Relaxed structures: TiPd

In TiPd, every Pd atom was replaced by Fe, Pt or Au. Each began in the structure of TiPd, and the atoms and the lattice relaxed within its symmetry.

TiAu (Pm-3m), held on the lattice of TiPd, spin-polarized, relaxed in PBEsol (ABINIT):
{"group": "Pm-3m", "cell": {"a": 3.134}, "sites": [["Au", "1a", 0, 0, 0], ["Ti", "1b", 0.5, 0.5, 0.5]]}
